Crystal record: Mo2AsS2 (P21/m)

The starting structure is a calculated one from the Alexandria database (agm002181407).

Our DFT code relaxed the cell in r2SCAN, with our DFT code's soft PAW datasets, plane waves to 500 eV, Gaussian smearing of 0.1 eV. That geometry also served for the hybrid HSE06 (our DFT code). A copy was also relaxed with PBEsol (our DFT code) and the machine-learned potential PET-OMAD-S.

Computing times, on virtual CPUs of a shared AMD EPYC server
Method | k-points | One run
r2SCAN (our DFT code) | 5×10×4 | 81 s on 1 CPU
r2SCAN (VASP) | 5×10×4 | not given
PBEsol (our DFT code) | 5×10×4 | 57 s on 1 CPU
MS-PBEl (VASP) | 5×10×4 | not given
r2SCAN+rVV10 (our DFT code) | 5×10×4 | 62 s on 1 CPU
HSE06 (our DFT code) | 5×10×4 | 62 s on 6 CPUs
PET-OMAD-S | n/a | under 1 s on 1 CPU
One run is the wall time to compute the 10-atom cell from scratch, at fixed geometry with those k-points, plus any analysis of its bands, orbitals and charges, which differs between methods.

The formation energy's elemental references include the S8 molecule. HSE06 tends to make a metal's bands too wide and its moments too large, so a GGA is often nearer to measurement. The density of states is a broadened average over interpolated bands, and can be 20% or more from the value at the Fermi level itself.

Monoclinic, P21/m (No. 11), with a = 6.324 Å, b = 3.200 Å, c = 8.763 Å, β = 103.3°
S 2e (0.503, 1/4, 0.698), 2e (0.266, 1/4, 0.983)
As 2e (0.014, 1/4, 0.346)
Mo 2e (0.108, 3/4, 0.123), 2e (0.676, 1/4, 0.486)

Property | r2SCAN | HSE06 | PBEsol | PET-OMAD-S
Formation energy (eV/atom) | −0.688 | n/a | −0.691 | −0.684
Volume per atom (Å³) | 17.26 | n/a | 16.57 | 16.61
Bulk modulus (GPa) | n/a | n/a | 117 | 105
Density of states at E_F (states/eV per atom) | 0.32 | 0.23 | 0.35 | n/a
Shear modulus (GPa) | n/a | n/a | 66 | 58
Debye temperature from elasticity (K) | n/a | n/a | 410 | 383
Highest phonon at Γ (cm⁻¹) | n/a | n/a | 446 | 435

It has no band gap in r2SCAN, and the states at the Fermi level are mainly Mo d. It has none in HSE06 either.

At 0 K, PBEsol finds no imaginary vibration at the zone centre.